Relaxed structures: WCoIr

In WCoIr, every W atom was replaced by Ti, Mn, Mo or Ta. Each began in the structure of WCoIr, and the atoms and the lattice relaxed within its symmetry.

TiCoIr (Imma), held on the lattice of WCoIr, relaxed in PBEsol:
{"group": "Imma", "cell": {"a": 4.672, "b": 5.079, "c": 6.789}, "sites": [["Co", "4c", 0.25, 0.25, 0.25], ["Ir", "4b", 0, 0, 0.5], ["Ti", "4e", 0, 0.25, 0.8801]]}
